Relaxed structures: ZrV2B2

Films of ZrV2B2 with (100) faces were cut to different thicknesses. Each has the bulk's composition, and bare surfaces. Indices refer to the conventional cell of the ordered crystal (I4/mmm). The in-plane lattice was held at the bulk's, and all atoms relaxed.

The (100) surface of ZrV2B2 (I4/mmm), 5.1 Å film, spin-polarized, relaxed in PBEsol:
15
Lattice="9.9073 0 0 0 3.3885 0 0 0 16.3885" pbc="T T F"
V 2.388 0 6.48
V 7.519 0 6.48
Zr 4.954 1.694 6.641
B 0.864 1.694 6.664
B 9.044 1.694 6.664
Zr 0 0 8.194
B 4.052 0 8.194
B 5.856 0 8.194
V 2.468 1.694 8.194
V 7.439 1.694 8.194
B 0.864 1.694 9.724
Zr 4.954 1.694 9.748
B 9.044 1.694 9.724
V 2.388 0 9.908
V 7.519 0 9.908

The (100) surface of ZrV2B2 (I4/mmm), 6.8 Å film, relaxed in PBEsol:
20
Lattice="9.9073 0 0 0 3.3885 0 0 0 18.0828" pbc="T T F"
V 2.324 0 6.492
V 7.583 0 6.492
Zr 4.954 1.694 6.559
B 0.844 1.694 6.746
B 9.063 1.694 6.746
B 4.052 0 8.059
B 5.855 0 8.059
V 2.485 1.694 8.161
V 7.422 1.694 8.161
Zr 0 0 8.287
Zr 4.954 1.694 9.795
V 2.469 0 9.922
V 7.439 0 9.922
B 0.902 1.694 10.024
B 9.006 1.694 10.024
B 4.109 0 11.337
B 5.798 0 11.337
Zr 0 0 11.524
V 2.63 1.694 11.59
V 7.278 1.694 11.59

The (100) surface of ZrV2B2 (I4/mmm), 8.5 Å film, relaxed in PBEsol:
25
Lattice="9.9073 0 0 0 3.3885 0 0 0 19.777" pbc="T T F"
V 2.355 0 6.487
V 7.553 0 6.487
Zr 4.954 1.694 6.617
B 0.851 1.694 6.694
B 9.056 1.694 6.694
B 4.06 0 8.124
B 5.848 0 8.124
Zr 0 0 8.236
V 2.484 1.694 8.162
V 7.423 1.694 8.162
V 2.494 0 9.889
V 7.413 0 9.889
B 0.909 1.694 9.889
Zr 4.954 1.694 9.889
B 8.998 1.694 9.889
Zr 0 0 11.541
V 2.484 1.694 11.615
V 7.423 1.694 11.615
B 4.06 0 11.653
B 5.848 0 11.653
B 0.851 1.694 13.083
B 9.056 1.694 13.083
Zr 4.954 1.694 13.16
V 2.355 0 13.29
V 7.553 0 13.29

The (100) surface of ZrV2B2 (I4/mmm), 10.2 Å film, relaxed in PBEsol:
30
Lattice="9.9073 0 0 0 3.3885 0 0 0 21.4713" pbc="T T F"
V 2.369 0 6.501
V 7.538 0 6.501
Zr 4.954 1.694 6.593
B 0.847 1.694 6.725
B 9.06 1.694 6.725
B 4.061 0 8.109
B 5.847 0 8.109
V 2.478 1.694 8.166
V 7.429 1.694 8.166
Zr 0 0 8.267
V 2.476 0 9.891
V 7.432 0 9.891
B 0.893 1.694 9.93
Zr 4.954 1.694 9.868
B 9.014 1.694 9.93
B 4.061 0 11.541
B 5.847 0 11.541
Zr 0 0 11.603
V 2.478 1.694 11.58
V 7.429 1.694 11.58
Zr 4.954 1.694 13.204
V 2.475 0 13.305
V 7.432 0 13.305
B 0.893 1.694 13.363
B 9.014 1.694 13.363
B 4.106 0 14.746
B 5.801 0 14.746
Zr 0 0 14.878
V 2.585 1.694 14.97
V 7.323 1.694 14.97
